Relaxed structures: Sc2InGaO6

A uniaxial stress strained Sc2InGaO6 along [0001]. Positive strain is tensile. The atoms and the rest of the lattice relaxed, so that the only stress is the imposed one.

Sc2InGaO6 (R3), -1% uniaxial strain along [0001], relaxed in PBEsol (Quantum ESPRESSO):
{"group": "R3", "cell": {"a": 5.276, "c": 14.016}, "sites": [["Ga", "3a", 0, 0, 0.1481], ["In", "3a", 0, 0, 0.3622], ["O", "9b", 0.0098, 0.7079, 0.2458], ["O", "9b", 0.018, 0.3823, 0.4174], ["Sc", "3a", 0, 0, 0.6431], ["Sc", "3a", 0, 0, 0.8572]]}

Sc2InGaO6 (R3), -2% uniaxial strain along [0001], relaxed in PBEsol (Quantum ESPRESSO):
{"group": "R3", "cell": {"a": 5.29, "c": 13.875}, "sites": [["Ga", "3a", 0, 0, 0.8522], ["In", "3a", 0, 0, 0.6371], ["O", "9b", 0.0417, 0.6766, 0.421], ["O", "9b", 0.0493, 0.3516, 0.9161], ["Sc", "3a", 0, 0, 0.1419], ["Sc", "3a", 0, 0, 0.3574]]}

Sc2InGaO6 (R3), -3% uniaxial strain along [0001], relaxed in PBEsol (Quantum ESPRESSO):
{"group": "R3", "cell": {"a": 5.304, "c": 13.733}, "sites": [["Ga", "3a", 0, 0, 0.8526], ["In", "3a", 0, 0, 0.6363], ["O", "9b", 0.0421, 0.6768, 0.4211], ["O", "9b", 0.0496, 0.3518, 0.9163], ["Sc", "3a", 0, 0, 0.141], ["Sc", "3a", 0, 0, 0.3579]]}

Sc2InGaO6 (R3), -3% uniaxial strain along [0001], other dimensions held, relaxed in PBEsol (Quantum ESPRESSO):
{"group": "R3", "cell": {"a": 5.263, "c": 13.733}, "sites": [["Ga", "3a", 0, 0, 0.1477], ["In", "3a", 0, 0, 0.3638], ["O", "9b", 0.0104, 0.709, 0.2455], ["O", "9b", 0.0181, 0.3832, 0.4169], ["Sc", "3a", 0, 0, 0.6424], ["Sc", "3a", 0, 0, 0.8588]]}
